Relaxed structures: SrCaPb

In SrCaPb, one Pb atom in 8 was replaced by Ga, In or Sn. All runs used one cell of 24 atoms, in which the atoms and the lattice relaxed.

Ga substituting for Pb in SrCaPb (Pnma), 1 in 8, spin-polarized, relaxed in r2SCAN:
24
Lattice="-8.4083 5.2262 0.0174 8.4083 5.2262 -0.0174 0.0199 -5.2262 -9.6536" pbc="T T T"
Ca 5.467 1.307 -8.977
Ca -2.852 1.307 -8.887
Pb -6.127 1.307 -8.58
Pb 2.194 1.307 -8.601
Sr -0.162 -1.339 -7.88
Sr -0.162 3.952 -7.88
Sr -4.347 3.939 -6.592
Sr 4.061 3.9 -6.609
Ga -1.949 1.307 -5.853
Pb 6.438 1.307 -5.871
Ca 1.16 1.307 -5.509
Ca 1.273 6.533 -5.513
Ca -1.276 -1.261 -4.16
Ca -1.276 3.874 -4.16
Pb -6.407 3.921 -3.788
Pb 2.002 3.918 -3.805
Sr -3.964 1.307 -3.098
Sr 4.387 1.307 -3.065
Sr 0.171 1.307 -1.76
Sr 0.151 6.533 -1.79
Pb -2.216 3.916 -1.031
Pb 6.192 3.924 -1.049
Ca -5.462 3.913 -0.683
Ca 2.946 3.927 -0.701

Ga substituting for Pb in SrCaPb (Pnma), 1 in 8, spin-polarized, relaxed in PBEsol:
24
Lattice="-8.2834 5.167 0.0286 8.2834 5.167 -0.0286 0.0326 -5.167 -9.6036" pbc="T T T"
Ca 5.422 1.292 -8.944
Ca -2.759 1.292 -8.831
Pb 2.17 1.292 -8.558
Pb -6.044 1.292 -8.525
Sr -0.132 -1.315 -7.825
Sr -0.132 3.898 -7.825
Sr -4.275 3.867 -6.565
Sr 4.009 3.884 -6.593
Ga -1.957 1.292 -5.813
Pb 6.34 1.292 -5.848
Ca 1.17 1.292 -5.487
Ca 1.291 6.459 -5.48
Ca -1.282 -1.217 -4.143
Ca -1.282 3.8 -4.143
Pb -6.297 3.885 -3.753
Pb 1.986 3.866 -3.781
Sr -3.931 1.292 -3.057
Sr 4.327 1.292 -3.033
Sr 0.173 1.292 -1.772
Sr 0.148 6.459 -1.815
Pb 6.121 3.871 -1.059
Pb -2.163 3.879 -1.03
Ca -5.398 3.865 -0.668
Ca 2.885 3.885 -0.697

In substituting for Pb in SrCaPb (Pnma), 1 in 8, spin-polarized, relaxed in r2SCAN:
24
Lattice="-8.4388 5.2427 -0.0073 8.4388 5.2427 0.0073 -0.0084 -5.2427 -9.713" pbc="T T T"
Ca -2.949 1.311 -9.034
Ca 5.468 1.311 -9.018
Pb -6.213 1.311 -8.667
Pb 2.191 1.311 -8.649
Sr -0.199 -1.333 -7.933
Sr -0.199 3.955 -7.933
Sr -4.381 3.957 -6.651
Sr 4.058 3.907 -6.643
In -1.988 1.311 -5.926
Pb 6.445 1.311 -5.901
Ca 1.233 1.311 -5.523
Ca 1.278 6.553 -5.548
Ca -1.274 -1.319 -4.158
Ca -1.274 3.941 -4.158
Pb -6.429 3.925 -3.818
Pb 2.009 3.939 -3.811
Sr -4.01 1.311 -3.08
Sr 4.387 1.311 -3.079
Sr 0.153 1.311 -1.788
Sr 0.166 6.553 -1.768
Pb -2.232 3.925 -1.045
Pb 6.206 3.939 -1.037
Ca -5.492 3.931 -0.698
Ca 2.947 3.933 -0.69

In substituting for Pb in SrCaPb (Pnma), 1 in 8, spin-polarized, relaxed in PBEsol:
24
Lattice="-8.3143 5.1802 0.0062 8.3143 5.1802 -0.0062 0.0072 -5.1802 -9.661" pbc="T T T"
Ca -2.863 1.295 -8.976
Ca 5.429 1.295 -8.987
Pb -6.13 1.295 -8.603
Pb 2.174 1.295 -8.603
Sr -0.167 -1.302 -7.876
Sr -0.167 3.892 -7.876
Sr -4.316 3.892 -6.624
Sr 3.999 3.879 -6.63
In -1.982 1.295 -5.885
Pb 6.347 1.295 -5.882
Ca 1.241 1.295 -5.499
Ca 1.294 6.475 -5.512
Ca -1.273 -1.28 -4.137
Ca -1.273 3.87 -4.137
Pb -6.32 3.886 -3.779
Pb 1.994 3.884 -3.785
Sr -3.968 1.295 -3.043
Sr 4.328 1.295 -3.048
Sr 0.157 1.295 -1.797
Sr 0.165 6.475 -1.788
Pb 6.135 3.885 -1.051
Pb -2.18 3.885 -1.045
Ca -5.427 3.882 -0.682
Ca 2.887 3.889 -0.688

Sn substituting for Pb in SrCaPb (Pnma), 1 in 8, relaxed in r2SCAN:
24
Lattice="-8.5074 5.2035 -0.0001 8.5074 5.2035 0.0001 -0.0002 -5.2035 -9.6579" pbc="T T T"
Ca -2.985 1.301 -8.965
Ca 5.517 1.301 -8.966
Pb -6.254 1.301 -8.61
Pb 2.251 1.301 -8.612
Sr -0.183 -1.29 -7.895
Sr -0.183 3.892 -7.895
Sr -4.427 3.891 -6.584
Sr 4.081 3.914 -6.584
Sn -1.992 1.301 -5.877
Pb 6.503 1.301 -5.872
Ca 1.263 1.301 -5.52
Ca 1.257 6.504 -5.521
Ca -1.268 -1.293 -4.143
Ca -1.268 3.895 -4.143
Pb -6.507 3.902 -3.785
Pb 2 3.904 -3.785
Sr -4.072 1.301 -3.082
Sr 4.431 1.301 -3.072
Sr 0.177 6.504 -1.762
Sr 0.181 1.301 -1.75
Pb -2.252 3.902 -1.046
Pb 6.256 3.903 -1.046
Ca -5.519 3.901 -0.689
Ca 2.988 3.904 -0.689

Sn substituting for Pb in SrCaPb (Pnma), 1 in 8, relaxed in PBEsol:
24
Lattice="-8.3625 5.1683 0.0007 8.3625 5.1683 -0.0007 0.0009 -5.1683 -9.5861" pbc="T T T"
Ca -2.912 1.292 -8.899
Ca 5.443 1.292 -8.904
Pb -6.156 1.292 -8.542
Pb 2.203 1.292 -8.546
Sr -0.176 -1.281 -7.817
Sr -0.176 3.865 -7.817
Sr -4.348 3.863 -6.553
Sr 4.015 3.889 -6.554
Sn -1.966 1.292 -5.836
Pb 6.381 1.292 -5.83
Ca 1.259 1.292 -5.475
Ca 1.253 6.46 -5.475
Ca -1.266 -1.281 -4.118
Ca -1.266 3.865 -4.118
Pb -6.385 3.875 -3.754
Pb 1.977 3.877 -3.755
Sr -4.004 1.292 -3.043
Sr 4.354 1.292 -3.03
Sr 0.176 1.292 -1.755
Sr 0.17 6.46 -1.769
Pb -2.202 3.876 -1.041
Pb 6.16 3.877 -1.041
Ca -5.444 3.874 -0.679
Ca 2.918 3.878 -0.68
